Relaxed structures: InAl2As2Sb

The amount of Se in InAl2As2Sb was varied, by putting it in place of one Sb atom in cells of 54 and 24 atoms. In each cell the atoms and the lattice relaxed.

InAl2As2Sb (P3m1), relaxed in r2SCAN (our DFT code):
{"group": "P3m1", "cell": {"a": 4.21, "c": 10.43}, "sites": [["Al", "1b", "1/3", "2/3", 0.994], ["Al", "1c", "2/3", "1/3", 0.6863], ["As", "1a", 0, 0, 0.0636], ["As", "1b", "1/3", "2/3", 0.7573], ["In", "1a", 0, 0, 0.3161], ["Sb", "1c", "2/3", "1/3", 0.4326]]}

InAl2As2Sb (P3m1), relaxed in PBEsol (our DFT code):
{"group": "P3m1", "cell": {"a": 4.201, "c": 10.398}, "sites": [["Al", "1b", "1/3", "2/3", 0.9943], ["Al", "1c", "2/3", "1/3", 0.6868], ["As", "1a", 0, 0, 0.0635], ["As", "1b", "1/3", "2/3", 0.757], ["In", "1a", 0, 0, 0.3158], ["Sb", "1c", "2/3", "1/3", 0.4325]]}

InAl2As2Sb (P3m1), relaxed in r2SCAN+rVV10 (our DFT code):
{"group": "P3m1", "cell": {"a": 4.195, "c": 10.397}, "sites": [["Al", "1b", "1/3", "2/3", 0.9942], ["Al", "1c", "2/3", "1/3", 0.6864], ["As", "1a", 0, 0, 0.0635], ["As", "1b", "1/3", "2/3", 0.7573], ["In", "1a", 0, 0, 0.3159], ["Sb", "1c", "2/3", "1/3", 0.4328]]}

Se substituting for Sb in InAl2As2Sb (P3m1), 11.1% Se, relaxed in r2SCAN (our DFT code):
{"group": "R3m", "cell": {"a": 12.589, "c": 31.238}, "sites": [["Al", "3a", 0, 0, 0.1178], ["Al", "3a", 0, 0, 0.4492], ["Al", "3a", 0, 0, 0.7859], ["Al", "9b", 0.1105, 0.5552, 0.5542], ["Al", "9b", 0.1105, 0.221, 0.5525], ["Al", "9b", 0.111, 0.5555, 0.8868], ["Al", "18c", 0.0005, 0.3336, 0.7849], ["As", "9b", 0.1103, 0.5552, 0.4752], ["As", "9b", 0.1104, 0.2209, 0.4733], ["As", "9b", 0.1109, 0.2218, 0.1413], ["As", "9b", 0.2197, 0.1099, 0.2443], ["As", "9b", 0.2216, 0.4432, 0.5761], ["As", "9b", 0.2219, 0.1109, 0.5759], ["In", "9b", 0.2193, 0.1097, 0.6598], ["In", "9b", 0.221, 0.1105, 0.3287], ["In", "9b", 0.2222, 0.1111, 0.9936], ["Sb", "3a", 0, 0, 0.033], ["Sb", "3a", 0, 0, 0.701], ["Sb", "18c", 0.0024, 0.334, 0.3668], ["Se", "3a", 0, 0, 0.3681]]}

Se substituting for Sb in InAl2As2Sb (P3m1), 11.1% Se, relaxed in PBEsol (our DFT code):
{"group": "R3m", "cell": {"a": 12.582, "c": 31.063}, "sites": [["Al", "3a", 0, 0, 0.1157], ["Al", "3a", 0, 0, 0.453], ["Al", "3a", 0, 0, 0.7845], ["Al", "9b", 0.1101, 0.5551, 0.2212], ["Al", "9b", 0.1104, 0.2209, 0.2193], ["Al", "9b", 0.1111, 0.2222, 0.8871], ["Al", "18c", 0.0006, 0.3336, 0.4517], ["As", "9b", 0.1102, 0.5551, 0.1418], ["As", "9b", 0.1104, 0.2208, 0.1396], ["As", "9b", 0.1109, 0.2218, 0.8077], ["As", "9b", 0.2196, 0.1098, 0.911], ["As", "9b", 0.2216, 0.4431, 0.2426], ["As", "9b", 0.2219, 0.1109, 0.2425], ["In", "9b", 0.219, 0.1095, 0.3265], ["In", "9b", 0.2212, 0.1106, 0.9956], ["In", "9b", 0.2222, 0.1111, 0.6602], ["Sb", "3a", 0, 0, 0.3677], ["Sb", "3a", 0, 0, 0.6994], ["Sb", "18c", 0.0027, 0.3346, 0.0333], ["Se", "3a", 0, 0, 0.0343]]}

Se substituting for Sb in InAl2As2Sb (P3m1), 11.1% Se, relaxed in r2SCAN+rVV10 (our DFT code):
{"group": "R3m", "cell": {"a": 12.544, "c": 31.141}, "sites": [["Al", "3a", 0, 0, 0.1158], ["Al", "3a", 0, 0, 0.4527], ["Al", "3a", 0, 0, 0.7844], ["Al", "9b", 0.1103, 0.5552, 0.2209], ["Al", "9b", 0.1105, 0.221, 0.2192], ["Al", "9b", 0.1111, 0.5555, 0.5535], ["Al", "18c", 0.0006, 0.3336, 0.4516], ["As", "9b", 0.1102, 0.5551, 0.1419], ["As", "9b", 0.1104, 0.2209, 0.1398], ["As", "9b", 0.1109, 0.2218, 0.8079], ["As", "9b", 0.2197, 0.1098, 0.911], ["As", "9b", 0.2216, 0.4432, 0.2427], ["As", "9b", 0.2219, 0.1109, 0.2425], ["In", "9b", 0.2191, 0.1096, 0.3264], ["In", "9b", 0.2208, 0.1104, 0.9953], ["In", "9b", 0.2222, 0.4444, 0.3268], ["Sb", "3a", 0, 0, 0.3678], ["Sb", "3a", 0, 0, 0.6997], ["Sb", "18c", 0.0024, 0.3341, 0.0335], ["Se", "3a", 0, 0, 0.0348]]}

Se substituting for Sb in InAl2As2Sb (P3m1), 11.1% Se, relaxed in LDA (CP2K):
{"group": "R3m", "cell": {"a": 12.515, "c": 30.781}, "sites": [["Al", "3a", 0, 0, 0.1159], ["Al", "3a", 0, 0, 0.4528], ["Al", "3a", 0, 0, 0.7845], ["Al", "9b", 0.1103, 0.5551, 0.2213], ["Al", "9b", 0.1104, 0.2209, 0.2195], ["Al", "9b", 0.1111, 0.5555, 0.5538], ["Al", "18c", 0.0006, 0.3337, 0.4516], ["As", "9b", 0.1101, 0.5551, 0.1417], ["As", "9b", 0.1105, 0.2209, 0.1396], ["As", "9b", 0.1109, 0.2218, 0.8077], ["As", "9b", 0.2196, 0.1098, 0.9109], ["As", "9b", 0.2216, 0.4432, 0.2426], ["As", "9b", 0.2219, 0.1109, 0.2425], ["In", "9b", 0.2193, 0.1097, 0.3268], ["In", "9b", 0.221, 0.1105, 0.9957], ["In", "9b", 0.2221, 0.1111, 0.6604], ["Sb", "3a", 0, 0, 0.3675], ["Sb", "3a", 0, 0, 0.6993], ["Sb", "18c", 0.0024, 0.3343, 0.0332], ["Se", "3a", 0, 0, 0.0342]]}

Se substituting for Sb in InAl2As2Sb (P3m1), 25% Se, relaxed in r2SCAN (our DFT code):
{"group": "P3m1", "cell": {"a": 8.39, "c": 10.374}, "sites": [["Al", "1a", 0, 0, 0.6793], ["Al", "1b", "1/3", "2/3", 0.9992], ["Al", "3d", 0.0009, 0.5004, 0.6919], ["Al", "3d", 0.3301, 0.165, 0.9911], ["As", "1b", "1/3", "2/3", 0.7603], ["As", "1c", "2/3", "1/3", 0.0541], ["As", "3d", 0.165, 0.33, 0.065], ["As", "3d", 0.3296, 0.1648, 0.753], ["In", "1c", "2/3", "1/3", 0.3059], ["In", "3d", 0.1679, 0.3359, 0.3185], ["Sb", "3d", 0.5035, 0.007, 0.4362], ["Se", "1a", 0, 0, 0.4343]]}

Se substituting for Sb in InAl2As2Sb (P3m1), 25% Se, relaxed in PBEsol (our DFT code):
{"group": "P3m1", "cell": {"a": 8.375, "c": 10.324}, "sites": [["Al", "1a", 0, 0, 0.6778], ["Al", "1b", "1/3", "2/3", 0.0002], ["Al", "3d", 0.0006, 0.5003, 0.6928], ["Al", "3d", 0.3293, 0.1646, 0.9915], ["As", "1b", "1/3", "2/3", 0.7601], ["As", "1c", "2/3", "1/3", 0.0519], ["As", "3d", 0.1651, 0.3303, 0.0655], ["As", "3d", 0.3291, 0.1645, 0.7523], ["In", "1c", "2/3", "1/3", 0.3038], ["In", "3d", 0.1684, 0.3368, 0.3194], ["Sb", "3d", 0.5043, 0.0087, 0.4364], ["Se", "1a", 0, 0, 0.4324]]}

Se substituting for Sb in InAl2As2Sb (P3m1), 25% Se, relaxed in r2SCAN+rVV10 (our DFT code):
{"group": "P3m1", "cell": {"a": 8.362, "c": 10.327}, "sites": [["Al", "1a", 0, 0, 0.6788], ["Al", "1b", "1/3", "2/3", 0.9999], ["Al", "3d", 0.0011, 0.5005, 0.6926], ["Al", "3d", 0.3299, 0.1649, 0.9911], ["As", "1b", "1/3", "2/3", 0.7605], ["As", "1c", "2/3", "1/3", 0.0533], ["As", "3d", 0.1649, 0.3299, 0.0649], ["As", "3d", 0.3293, 0.1646, 0.7526], ["In", "1c", "2/3", "1/3", 0.3053], ["In", "3d", 0.168, 0.336, 0.3185], ["Sb", "3d", 0.5036, 0.0072, 0.4365], ["Se", "1a", 0, 0, 0.4337]]}

Se substituting for Sb in InAl2As2Sb (P3m1), 25% Se, relaxed in LDA (CP2K):
{"group": "P3m1", "cell": {"a": 8.317, "c": 10.242}, "sites": [["Al", "1a", 0, 0, 0.6784], ["Al", "1b", "1/3", "2/3", 0.0002], ["Al", "3d", 0.0007, 0.5004, 0.692], ["Al", "3d", 0.3297, 0.1648, 0.9917], ["As", "1b", "1/3", "2/3", 0.7601], ["As", "1c", "2/3", "1/3", 0.0526], ["As", "3d", 0.1651, 0.3302, 0.0651], ["As", "3d", 0.3295, 0.1648, 0.7525], ["In", "1c", "2/3", "1/3", 0.3054], ["In", "3d", 0.1682, 0.3364, 0.3194], ["Sb", "3d", 0.5039, 0.0079, 0.4361], ["Se", "1a", 0, 0, 0.4326]]}
